Mo2Sn3Se10 (C2/m)

The starting structure is that of SnSe2 (P-3m1), with 2/5 of the Sn replaced by Mo in one ordered arrangement.

The geometry is from r2SCAN+rVV10 (VASP, 450 eV cutoff) under symmetry constraints. Values from rev-vdW-DF2 (VASP) follow a separate relaxation.

Computing times, on virtual CPUs of a shared Intel Xeon server
Method | k-points | One run
r2SCAN+rVV10 (VASP) | 9×6×9 | 8.1 min on 16 CPUs
rev-vdW-DF2 (VASP) | 9×6×9 | 4.4 min on 16 CPUs
TM (VASP) | 9×6×9 | 9.8 min on 16 CPUs
One run is the wall time to compute the 15-atom cell from scratch, at fixed geometry with those k-points, plus any analysis of its bands, orbitals and charges, which differs between methods.

A machine-learned potential finds that this structure, once disturbed, distorts and gains at least 28 meV per atom. The density of states is a broadened average over interpolated bands, and can be 20% or more from the value at the Fermi level itself.

Method | Formation energy (eV/atom) | Volume per atom (Å³) | Density of states within 0.4 eV of E_F (states/eV per atom)
r2SCAN+rVV10 | −0.383 | 24.77 | 0.42
rev-vdW-DF2 | −0.320 | 24.00 | 0.53

It has no band gap in r2SCAN+rVV10, and the states at the Fermi level are mainly Mo d and Se p.

{"space_group": "C2/m (No. 12)", "abc_angstrom": [33.889, 3.654, 6.002], "angles": [90, 91.66, 90], "sites": [["Se", "4i", 0.0653, 0, 0.2869], ["Se", "4i", 0.4591, 0, 0.2274], ["Se", "4i", 0.1266, 0, 0.7997], ["Se", "4i", 0.6621, 0, 0.2734], ["Se", "4i", 0.2675, 0, 0.2666], ["Mo", "4i", 0.6003, 0, 0.0723], ["Sn", "2a", 0, 0, 0], ["Sn", "4i", 0.8001, 0, 0.0074]]}